Relaxed structures: Cd3Hg2SeTe4

Films of Cd3Hg2SeTe4 with (100) faces were cut to different thicknesses. Each has the bulk's composition, and bare surfaces. Indices refer to the conventional cell of the ordered crystal (Imm2). On the tetragonal axes of the simpler crystal in which Se and Te aren't told apart, (100) is of the type {100}. The in-plane lattice was held at the bulk's, and all atoms relaxed.

Cd3Hg2SeTe4 (Imm2), relaxed in PBEsol:
{"group": "Imm2", "cell": {"a": 4.552, "b": 4.553, "c": 31.916}, "sites": [["Cd", "2a", 0, 0, 0.4028], ["Cd", "2a", 0, 0, 0.5944], ["Cd", "2a", 0, 0, 0.8], ["Hg", "2a", 0, 0, 0.0053], ["Hg", "2a", 0, 0, 0.197], ["Se", "2b", 0, 0.5, 0.5506], ["Te", "2b", 0, 0.5, 0.1455], ["Te", "2b", 0, 0.5, 0.3515], ["Te", "2b", 0, 0.5, 0.7488], ["Te", "2b", 0, 0.5, 0.954]]}

Cd3Hg2SeTe4 (Imm2), relaxed in r2SCAN:
{"group": "Imm2", "cell": {"a": 4.598, "b": 4.598, "c": 32.215}, "sites": [["Cd", "2b", 0, 0.5, 0.4029], ["Cd", "2b", 0, 0.5, 0.5942], ["Cd", "2b", 0, 0.5, 0.8], ["Hg", "2b", 0, 0.5, 0.0054], ["Hg", "2b", 0, 0.5, 0.1969], ["Se", "2a", 0, 0, 0.5507], ["Te", "2a", 0, 0, 0.1454], ["Te", "2a", 0, 0, 0.3515], ["Te", "2a", 0, 0, 0.7488], ["Te", "2a", 0, 0, 0.9542]]}

Cd3Hg2SeTe4 (Imm2), relaxed in r2SCAN+D3(BJ):
{"group": "Imm2", "cell": {"a": 4.571, "b": 4.572, "c": 32.0}, "sites": [["Cd", "2a", 0, 0, 0.403], ["Cd", "2a", 0, 0, 0.5942], ["Cd", "2a", 0, 0, 0.8], ["Hg", "2a", 0, 0, 0.0054], ["Hg", "2a", 0, 0, 0.1968], ["Se", "2b", 0, 0.5, 0.5507], ["Te", "2b", 0, 0.5, 0.1453], ["Te", "2b", 0, 0.5, 0.3516], ["Te", "2b", 0, 0.5, 0.7487], ["Te", "2b", 0, 0.5, 0.9542]]}

The (100) surface of Cd3Hg2SeTe4 (Imm2), 4.6 Å film, relaxed in HSE06:
20
Lattice="32.2774 0 0 0 4.5951 0 0 0 15.2761" pbc="T T F"
Te 8.32 0 6.125
Te 14.749 0 6.218
Te 27.634 0 6.192
Te 21.225 0 6.269
Se 1.872 0 6.49
Cd 9.464 2.298 7.219
Hg 15.961 2.298 7.215
Cd 28.816 2.298 7.231
Cd 2.897 2.298 7.317
Hg 22.381 2.298 7.346
Hg 6.243 0 7.93
Cd 12.677 0 8.045
Cd 19.035 0 7.959
Cd 25.603 0 8.058
Hg 32.099 0 8.061
Se 18.01 2.298 8.786
Te 5.086 2.298 9.007
Te 11.495 2.298 9.084
Te 30.888 2.298 9.059
Te 24.458 2.298 9.151

The (100) surface of Cd3Hg2SeTe4 (Imm2), 4.6 Å film, relaxed in PBEsol:
20
Lattice="31.9158 0 0 0 4.5532 0 0 0 15.2761" pbc="T T F"
Te 8.242 0 6.112
Te 14.57 0 6.217
Te 27.318 0 6.179
Te 20.994 0 6.265
Se 1.855 0 6.476
Cd 9.363 2.277 7.226
Hg 15.777 2.277 7.229
Cd 28.477 2.277 7.24
Cd 2.864 2.277 7.331
Hg 22.14 2.277 7.359
Hg 6.182 0 7.917
Cd 18.821 0 7.946
Cd 12.519 0 8.036
Hg 31.735 0 8.047
Cd 25.321 0 8.05
Se 17.813 2.277 8.8
Te 5.036 2.277 9.011
Te 11.36 2.277 9.097
Te 30.528 2.277 9.059
Te 24.2 2.277 9.164

The (100) surface of Cd3Hg2SeTe4 (Imm2), 4.6 Å film, relaxed in r2SCAN:
20
Lattice="32.215 0 0 0 4.5979 0 0 0 15.2761" pbc="T T F"
Te 8.316 0 6.11
Te 14.719 0 6.211
Te 27.581 0 6.181
Te 21.186 0 6.258
Se 1.88 0 6.476
Cd 9.44 2.299 7.229
Hg 15.927 2.299 7.23
Cd 28.748 2.299 7.241
Cd 2.886 2.299 7.326
Hg 22.338 2.299 7.358
Hg 6.231 0 7.918
Cd 18.994 0 7.95
Cd 12.641 0 8.035
Cd 25.548 0 8.047
Hg 32.034 0 8.046
Se 17.988 2.299 8.8
Te 5.079 2.299 9.018
Te 11.473 2.299 9.095
Te 30.826 2.299 9.065
Te 24.423 2.299 9.166

The (100) surface of Cd3Hg2SeTe4 (Imm2), 6.8 Å film, relaxed in HSE06:
30
Lattice="32.2774 0 0 0 4.5951 0 0 0 17.5521" pbc="T T F"
Te 8.042 0 6.262
Te 14.67 0 6.303
Te 20.838 0 6.276
Te 27.453 0 6.286
Se 1.686 0 6.424
Cd 2.866 2.298 6.931
Cd 9.437 2.298 6.925
Cd 28.853 2.298 6.94
Hg 16.017 2.298 7.027
Hg 22.213 2.298 6.971
Hg 0.421 0 8.776
Hg 6.732 0 8.776
Cd 13.262 0 8.776
Cd 19.487 0 8.776
Cd 26.08 0 8.776
Te 4.98 2.298 8.776
Te 11.534 2.298 8.776
Se 17.994 2.298 8.776
Te 24.347 2.298 8.776
Te 30.964 2.298 8.776
Hg 16.017 2.298 10.525
Cd 2.866 2.298 10.622
Cd 9.437 2.298 10.628
Hg 22.213 2.298 10.581
Cd 28.853 2.298 10.612
Se 1.686 0 11.128
Te 14.67 0 11.249
Te 8.042 0 11.29
Te 20.838 0 11.276
Te 27.453 0 11.266

The (100) surface of Cd3Hg2SeTe4 (Imm2), 6.8 Å film, relaxed in PBEsol:
30
Lattice="31.9158 0 0 0 4.5532 0 0 0 17.5521" pbc="T T F"
Te 7.949 0 6.266
Te 14.489 0 6.313
Te 20.588 0 6.284
Te 27.136 0 6.297
Se 1.659 0 6.418
Cd 2.821 2.277 6.98
Cd 9.321 2.277 6.976
Hg 21.951 2.277 7.018
Cd 28.511 2.277 7
Hg 15.825 2.277 7.073
Hg 0.451 0 8.776
Hg 6.687 0 8.776
Cd 13.132 0 8.776
Cd 19.29 0 8.776
Cd 25.809 0 8.776
Te 4.944 2.277 8.776
Te 11.426 2.277 8.776
Se 17.821 2.277 8.776
Te 24.099 2.277 8.776
Te 30.639 2.277 8.776
Hg 15.825 2.277 10.479
Hg 21.951 2.277 10.534
Cd 2.821 2.277 10.572
Cd 9.321 2.277 10.576
Cd 28.511 2.277 10.552
Se 1.659 0 11.134
Te 14.489 0 11.239
Te 7.949 0 11.286
Te 20.588 0 11.268
Te 27.136 0 11.255

The (100) surface of Cd3Hg2SeTe4 (Imm2), 6.8 Å film, relaxed in r2SCAN:
30
Lattice="32.215 0 0 0 4.5979 0 0 0 17.5521" pbc="T T F"
Te 8.026 0 6.244
Te 14.636 0 6.296
Te 20.779 0 6.266
Te 27.401 0 6.281
Se 1.684 0 6.403
Cd 2.847 2.299 6.949
Cd 9.405 2.299 6.947
Hg 15.978 2.299 7.05
Hg 22.149 2.299 6.996
Cd 28.787 2.299 6.969
Hg 0.459 0 8.776
Hg 6.751 0 8.776
Cd 13.252 0 8.776
Cd 19.462 0 8.776
Cd 26.045 0 8.776
Te 4.975 2.299 8.776
Te 11.52 2.299 8.776
Se 17.981 2.299 8.776
Te 24.312 2.299 8.776
Te 30.921 2.299 8.776
Hg 15.978 2.299 10.502
Cd 2.847 2.299 10.603
Cd 9.405 2.299 10.605
Hg 22.149 2.299 10.556
Cd 28.787 2.299 10.583
Se 1.684 0 11.149
Te 8.026 0 11.308
Te 14.636 0 11.256
Te 20.779 0 11.286
Te 27.401 0 11.271

The (100) surface of Cd3Hg2SeTe4 (Imm2), 9.1 Å film, relaxed in HSE06:
40
Lattice="32.2774 0 0 0 4.5951 0 0 0 19.8282" pbc="T T F"
Te 8.132 0 6.125
Te 27.436 0 6.184
Se 1.674 0 6.302
Te 14.803 0 6.318
Te 20.84 0 6.303
Cd 2.787 2.298 6.963
Cd 9.414 2.298 7.024
Cd 28.748 2.298 7.012
Hg 22.149 2.298 7.145
Hg 16.035 2.298 7.266
Hg 6.55 0 8.418
Hg 0.206 0 8.478
Cd 25.916 0 8.54
Cd 13.127 0 8.563
Cd 19.358 0 8.689
Te 4.904 2.298 8.766
Te 30.858 2.298 8.828
Te 11.468 2.298 8.887
Te 24.279 2.298 8.926
Se 17.95 2.298 9.043
Se 1.812 0 10.785
Te 8.141 0 10.902
Te 27.607 0 10.942
Te 14.719 0 11
Te 21.043 0 11.063
Cd 3.22 2.298 11.139
Cd 9.777 2.298 11.288
Cd 29.266 2.298 11.265
Hg 16.345 2.298 11.35
Hg 22.689 2.298 11.41
Hg 32.174 0 12.562
Hg 6.011 0 12.683
Cd 12.609 0 12.816
Cd 25.553 0 12.804
Cd 18.925 0 12.865
Te 4.701 2.298 13.525
Se 17.812 2.298 13.526
Te 30.942 2.298 13.51
Te 11.297 2.298 13.644
Te 24.271 2.298 13.703

The (100) surface of Cd3Hg2SeTe4 (Imm2), 9.1 Å film, relaxed in PBEsol:
40
Lattice="31.9158 0 0 0 4.5532 0 0 0 19.8282" pbc="T T F"
Te 8.024 0 6.157
Te 27.145 0 6.206
Se 1.651 0 6.335
Te 14.613 0 6.319
Te 20.603 0 6.292
Cd 2.735 2.277 7.051
Cd 9.276 2.277 7.09
Cd 28.422 2.277 7.09
Hg 21.896 2.277 7.173
Hg 15.833 2.277 7.296
Hg 0.223 0 8.524
Hg 6.489 0 8.464
Cd 25.65 0 8.546
Cd 12.976 0 8.561
Cd 19.155 0 8.667
Te 4.852 2.277 8.821
Te 11.341 2.277 8.909
Te 24.028 2.277 8.926
Te 30.52 2.277 8.878
Se 17.767 2.277 9.034
Se 1.809 0 10.795
Te 8.07 0 10.902
Te 14.563 0 10.95
Te 27.299 0 10.919
Te 20.81 0 11.008
Cd 3.197 2.277 11.161
Cd 9.692 2.277 11.283
Hg 16.181 2.277 11.304
Cd 28.934 2.277 11.268
Hg 22.447 2.277 11.364
Hg 31.791 0 12.533
Hg 5.938 0 12.655
Cd 12.464 0 12.738
Cd 25.234 0 12.738
Cd 18.693 0 12.777
Te 4.645 2.277 13.536
Se 17.609 2.277 13.494
Te 30.571 2.277 13.509
Te 11.187 2.277 13.622
Te 23.982 2.277 13.671

The (100) surface of Cd3Hg2SeTe4 (Imm2), 9.1 Å film, relaxed in r2SCAN:
40
Lattice="32.215 0 0 0 4.5979 0 0 0 19.8282" pbc="T T F"
Te 8.118 0 6.113
Te 27.398 0 6.176
Se 1.683 0 6.292
Te 14.773 0 6.299
Te 20.79 0 6.276
Cd 2.764 2.299 7.006
Cd 9.37 2.299 7.057
Cd 28.684 2.299 7.05
Hg 22.087 2.299 7.163
Hg 15.993 2.299 7.285
Hg 6.542 0 8.414
Hg 0.215 0 8.471
Cd 13.103 0 8.545
Cd 25.876 0 8.528
Cd 19.32 0 8.664
Te 4.894 2.299 8.794
Te 11.45 2.299 8.893
Te 24.244 2.299 8.923
Te 30.806 2.299 8.852
Se 17.932 2.299 9.046
Se 1.825 0 10.783
Te 8.136 0 10.905
Te 27.557 0 10.935
Te 14.698 0 10.976
Te 21.002 0 11.034
Cd 3.212 2.299 11.164
Cd 9.769 2.299 11.3
Cd 29.211 2.299 11.284
Hg 16.322 2.299 11.357
Hg 22.65 2.299 11.414
Hg 32.1 0 12.543
Hg 5.98 0 12.666
Cd 12.577 0 12.778
Cd 18.872 0 12.822
Cd 25.478 0 12.772
Se 17.791 2.299 13.536
Te 30.881 2.299 13.529
Te 4.682 2.299 13.552
Te 11.291 2.299 13.652
Te 24.225 2.299 13.716

The (100) surface of Cd3Hg2SeTe4 (Imm2), 9.1 Å film, relaxed in r2SCAN+D3(BJ):
40
Lattice="31.9979 0 0 0 4.5724 0 0 0 19.8282" pbc="T T F"
Te 8.069 0 6.099
Te 27.199 0 6.169
Se 1.668 0 6.267
Te 14.683 0 6.3
Te 20.633 0 6.28
Cd 2.748 2.286 7.002
Cd 9.314 2.286 7.068
Cd 28.484 2.286 7.062
Hg 21.932 2.286 7.185
Hg 15.896 2.286 7.31
Hg 0.214 0 8.447
Hg 6.504 0 8.398
Cd 13.022 0 8.542
Cd 25.699 0 8.525
Cd 19.19 0 8.673
Te 4.863 2.286 8.793
Te 11.376 2.286 8.91
Te 24.076 2.286 8.944
Te 30.598 2.286 8.857
Se 17.814 2.286 9.078
Se 1.815 0 10.75
Te 8.077 0 10.884
Te 27.375 0 10.918
Te 14.599 0 10.971
Te 20.862 0 11.035
Cd 3.192 2.286 11.155
Cd 9.7 2.286 11.303
Cd 29.021 2.286 11.286
Hg 16.213 2.286 11.381
Hg 22.503 2.286 11.43
Hg 31.895 0 12.518
Hg 5.933 0 12.643
Cd 12.485 0 12.766
Cd 18.746 0 12.826
Cd 25.313 0 12.76
Te 4.634 2.286 13.548
Te 30.682 2.286 13.528
Se 17.667 2.286 13.561
Te 11.2 2.286 13.659
Te 24.068 2.286 13.729
